Relaxed structures: WMoGeSi3

Biaxial strain was applied to WMoGeSi3 in the (100) plane. Positive strain is tensile. Indices refer to the conventional cell of the ordered crystal (Amm2). The atoms and the rest of the lattice relaxed, so that the only stress is the imposed one.

WMoGeSi3 (Amm2), -0.5% biaxial strain in the (100) plane, relaxed in PBEsol (VASP):
{"group": "Amm2", "cell": {"a": 4.57, "b": 4.539, "c": 7.869}, "sites": [["Ge", "2a", 0, 0, 0.6667], ["Mo", "2a", 0, 0, 0.0005], ["Si", "2a", 0, 0, 0.3348], ["Si", "2b", 0.5, 0, 0.1641], ["Si", "2b", 0.5, 0, 0.8374], ["W", "2b", 0.5, 0, 0.4965]]}

WMoGeSi3 (Amm2), +0.5% biaxial strain in the (100) plane, relaxed in PBEsol (VASP):
{"group": "Amm2", "cell": {"a": 4.554, "b": 4.584, "c": 7.948}, "sites": [["Ge", "2a", 0, 0, 0.6665], ["Mo", "2a", 0, 0, 0.0007], ["Si", "2a", 0, 0, 0.3351], ["Si", "2b", 0.5, 0, 0.1638], ["Si", "2b", 0.5, 0, 0.838], ["W", "2b", 0.5, 0, 0.496]]}

WMoGeSi3 (Amm2), +1% biaxial strain in the (100) plane, relaxed in PBEsol (VASP):
{"group": "Amm2", "cell": {"a": 4.546, "b": 4.607, "c": 7.987}, "sites": [["Ge", "2a", 0, 0, 0.6664], ["Mo", "2a", 0, 0, 0.0008], ["Si", "2a", 0, 0, 0.3352], ["Si", "2b", 0.5, 0, 0.1636], ["Si", "2b", 0.5, 0, 0.8383], ["W", "2b", 0.5, 0, 0.4957]]}

WMoGeSi3 (Amm2), +1% biaxial strain in the (100) plane, other dimensions held, relaxed in PBEsol (VASP):
{"group": "Amm2", "cell": {"a": 4.562, "b": 4.607, "c": 7.987}, "sites": [["Ge", "2a", 0, 0, 0.6663], ["Mo", "2a", 0, 0, 0.0007], ["Si", "2a", 0, 0, 0.3353], ["Si", "2b", 0.5, 0, 0.1635], ["Si", "2b", 0.5, 0, 0.8383], ["W", "2b", 0.5, 0, 0.4958]]}
